Computed properties of V2RhPd (P4/mmm)

This crystal was built from V2IrPt (P4/mmm) by replacing Ir by Rh, then replacing Pt by Pd.

How was it computed?
Our DFT code relaxed the cell in r2SCAN, with our DFT code's soft PAW datasets, plane waves to 500 eV, Gaussian smearing of 0.1 eV. That geometry also served for G0W0@PBE (VASP) and RPA@r2SCAN (VASP). A copy was also relaxed with PBEsol (our DFT code).

Computing times, on virtual CPUs of a shared AMD EPYC server
Method | k-points | One run
r2SCAN (our DFT code) | 13×13×5 | 29 s on 1 CPU
r2SCAN (GPAW) | 13×13×5 | not given
PBEsol (our DFT code) | 13×13×5 | 29 s on 1 CPU
SCAN (VASP) | 13×13×5 | not given
SCAN+rVV10 (VASP) | 13×13×5 | not given
HSE06 (our DFT code) | 11×11×4 | 54 s on 2 CPUs
HISS (our DFT code) | 11×11×4 | 60 s on 2 CPUs
G0W0@PBE (VASP) | 10×10×4 | not given
RPA@r2SCAN (VASP) | n/a | not given
One run is the wall time to compute the 4-atom cell from scratch, at fixed geometry with those k-points, plus any analysis of its bands, orbitals and charges, which differs between methods. G0W0@PBE (VASP) takes its exchange and screening from every second k-point along each axis. The RPA's time for a cell covers about twenty starts of its program, on the primitive cell and several k-meshes, which count as one run.

The RPA's numerical error is about 5 meV per atom in a crystal with a clear gap and 15 in one without, or at times three times that, so it doesn't resolve smaller differences. The density of states is a broadened average over interpolated bands, and can be 20% or more from the value at the Fermi level itself.

Where are the atoms?
The crystal is tetragonal, P4/mmm (No. 123), with a = 2.686 Å, c = 7.563 Å. Its sites are V 2g (0, 0, 0.241); Rh 1c (1/2, 1/2, 0); Pd 1d (1/2, 1/2, 1/2).

What is known of its stability?
At 0 K, PBEsol finds no imaginary vibration at the zone centre.

What does the calculation predict?
Property | Method and value
Formation energy (eV/atom) | r2SCAN gives −0.306, PBEsol gives −0.309, RPA@r2SCAN gives −0.336
Volume per atom (Å³) | r2SCAN gives 13.65, PBEsol gives 13.41
Bulk modulus (GPa) | PBEsol gives 238
Density of states at E_F (states/eV per atom) | r2SCAN gives 0.92, G0W0@PBE gives 0.83, PBEsol gives 0.97
Shear modulus (GPa) | PBEsol gives 109
Debye temperature from elasticity (K) | PBEsol gives 472
Highest phonon at Γ (cm⁻¹) | PBEsol gives 296

It has no band gap in r2SCAN, and the states at the Fermi level are mainly V d. It has none in HSE06 or HISS either.